AgNiTaO4 (P4322)

The starting structure is that of LiZnNbO4 (P4322), with Zn replaced by Ni, Li replaced by Ag, and Nb replaced by Ta.

Method
VASP relaxed the atoms and the lattice in PBE+U, with PBE PAW potentials (O, Ni_pv, Ag, Ta_pv), a 520 eV cutoff, Gaussian smearing of 0.05 eV, U = 6.2 eV on Ni d and 4×4×3 k-points along the computed cell's own vectors. r2SCAN was run once at that geometry, with no U, from the same starting spins. The spins are collinear and spin–orbit coupling is left out, so no moment has an orbital part. An atom's moment is the part within a sphere round it, so the atoms' moments needn't add up to the cell's. In a test, such moments on V to Ni lay typically 0.2 to 0.4 μB from measured ordered moments. In a test, a search of spin orders like the one below ended with antiparallel spins for three in four known antiferromagnets, and with parallel ones for seven in eight ferromagnets.

Computing times, on virtual CPUs of a shared server
Method | k-points | Work | Runs | Total CPU time
PBE+U (VASP) | 4×4×3 | 1 cell of 28 atoms, relaxed | 6 | 15 h
r2SCAN (VASP) | 4×4×3 | 1 cell of 28 atoms, fixed geometry | 1 | 89 min
A total includes any relaxation, mostly from another method's geometry, and further runs for band edges, spin states, other properties or references, whose cells and meshes can differ.

The PBE+U formation energy is against the pure elements, each relaxed by the same method but with no U on Ni. It includes the fitted corrections of Wang et al. (2021) that the Materials Project uses: −0.687 eV for each O and −2.541 eV for each Ni. In a test on known compounds, such values lay typically 0.05 eV per atom from measured enthalpies, and over 0.18 in one case of ten. It doesn't show whether the crystal is stable against other compounds.

Structure
The crystal is tetragonal (P4322). Its 28-atom cell in POSCAR format:
AgNiTaO4
1.0
6.4857 0 0
0 6.4857 0
0 0 8.4742
O Ni Ag Ta
16 4 4 4
Direct
0.2837 0.5298 0.4857
0.5298 0.7163 0.7357
0.4702 0.2837 0.2357
0.7163 0.5298 0.5143
0.7163 0.4702 0.9857
0.0168 0.697 0.1954
0.4702 0.7163 0.2643
0.5298 0.2837 0.7643
0.303 0.0168 0.9454
0.9832 0.303 0.6954
0.697 0.0168 0.0546
0.303 0.9832 0.5546
0.9832 0.697 0.8046
0.697 0.9832 0.4454
0.0168 0.303 0.3046
0.2837 0.4702 0.0143
0.2712 0.2712 0.625
0.2712 0.7288 0.875
0.7288 0.7288 0.125
0.7288 0.2712 0.375
0.1931 0 0.25
0 0.1931 0
0 0.8069 0.5
0.8069 0 0.75
0.7762 0.5 0.75
0.2238 0.5 0.25
0.5 0.7762 0.5
0.5 0.2238 0

Spin moments in μB, in the same order of atoms:
PBE+U: 0.02 −0.02 −0.02 −0.02 0.02 0.02 0.02 0.02 −0.02 0.02 0.02 0.02 −0.02 −0.02 −0.02 −0.02 1.80 −1.80 1.80 −1.80 0.00 0.00 0.00 0.00 0.00 0.00 0.00 0.00
r2SCAN: 0.03 −0.03 −0.03 −0.03 0.03 0.04 0.03 0.03 −0.04 0.04 0.04 0.04 −0.04 −0.04 −0.04 −0.03 1.72 −1.72 1.72 −1.72 0.00 0.00 0.00 0.00 0.00 0.00 0.00 0.00

Results
Property | Method and value
Net spin moment of the 28-atom cell | PBE+U gives 0.00 μB, r2SCAN gives 0.00 μB
Formation energy | PBE+U gives −1.945 eV/atom
Volume | PBE+U gives 12.73 Å³ per atom

In PBE+U the state given has antiparallel spins that cancel, and a gap at the computed k-points. Its spins started with sizes of 3 μB on Ni. The crystal was first relaxed from a start with parallel spins, and two other patterns of signs were then tried at that geometry. The lower lay 2 meV per atom of Ni below the first state, so it was relaxed in its turn and is the one given. The first had parallel spins, with a net moment of 8.00 μB for this cell. So small a difference leaves the true order open. The relaxation kept the symmetry of the atoms and their starting spins. Any distortions of under 0.02 Å were then averaged out.